Computed properties of LaYLu2O6 (Pmn21)

This crystal was derived from LaLuO3 (Pnma) by replacing 50% of the La by Y in an ordered pattern.

The geometry is from PBEsol (VASP, 520 eV cutoff) under symmetry constraints. Single-point runs followed with the hybrid HSE06 (VASP). Values from the machine-learned potential MACE-MPA-0 follow a separate relaxation.

Computing times, on virtual CPUs of a shared Intel Xeon server
Method | k-points | One run
PBEsol (VASP) | 3×2×3 | 2.5 min on 6 CPUs
r2SCAN (VASP) | 3×2×3 | 10 min on 2 CPUs
OFR2 (VASP) | 3×2×3 | 11 min on 2 CPUs
HSE06 (VASP) | 2×1×2 | 11 min on 6 CPUs
HSEsol (VASP) | 2×1×2 | 11 min on 6 CPUs
MACE-MPA-0 | n/a | under 1 s on 1 CPU
One run is the wall time to compute the 20-atom cell from scratch, at fixed geometry with those k-points, plus any analysis of its bands, orbitals and charges, which differs between methods.

Optical values are for the mean permittivity over polarisations, from direct transitions, broadened by 0.1 eV or more, and lack excitons, local fields and phonons. They have a k-mesh of their own (4×4×4), which can leave them a few per cent off. For HSE06 they come from the transitions of PBEsol, all moved by the difference between the direct gaps, which can jump by a few tenths of an eV where that gap changes its k-point or its bands. The onset of absorption is not the band gap. In tests on known crystals, it was typically 23% too low in PBEsol and 8% too low in r2SCAN, but 9% too high with the hybrid HSE06. In tests on transparent crystals, the index at 589 nm was typically 11% too high in PBEsol and 6% too high in r2SCAN, and 3 or 4% off with the hybrid HSE06.

data_LaYLu2O6
_symmetry_space_group_name_H-M 'Pmn21'
_symmetry_Int_Tables_number 31
_cell_length_a 8.264
_cell_length_b 5.915
_cell_length_c 5.672
_cell_angle_alpha 90
_cell_angle_beta 90
_cell_angle_gamma 90
loop_
_atom_site_label
_atom_site_fract_x
_atom_site_fract_y
_atom_site_fract_z
O1 0 0.8208 0.1228
O2 0 0.3054 0.3489
O3 0.3258 0.0421 0.2055
O4 0.3208 0.5669 0.3201
Y1 0 0.1879 0.9709
La1 0 0.704 0.5109
Lu1 0.2484 0.2527 0.4976

La has 8 O at 2.31 to 2.98 Å; Y has 6 O at 2.24 to 2.49 Å; Lu has 6 O at 2.17 to 2.24 Å.

At 0 K, MACE-MPA-0 finds no imaginary vibration in a supercell of 80 atoms. Its PBEsol energy of mixing from LaLuO3 and YLuO3 in the Pnma structure is +4 meV/atom.

Property | Method and value
Band gap (eV) | PBEsol gives 4.41, HSE06 gives 6.41
Formation energy (eV/atom) | PBEsol gives −3.582, MACE-MPA-0 gives −3.726
Volume per atom (Å³) | PBEsol gives 13.86, MACE-MPA-0 gives 14.12
Onset of strong absorption (10 per μm), in eV | PBEsol gives 4.66, HSE06 gives 6.61
Reflectance at 589 nm (%) | PBEsol gives 15.0, HSE06 gives 12.0
Refractive index at 589 nm | PBEsol gives 2.26, HSE06 gives 2.06

In PBEsol the valence edge is mainly O p and Lu f.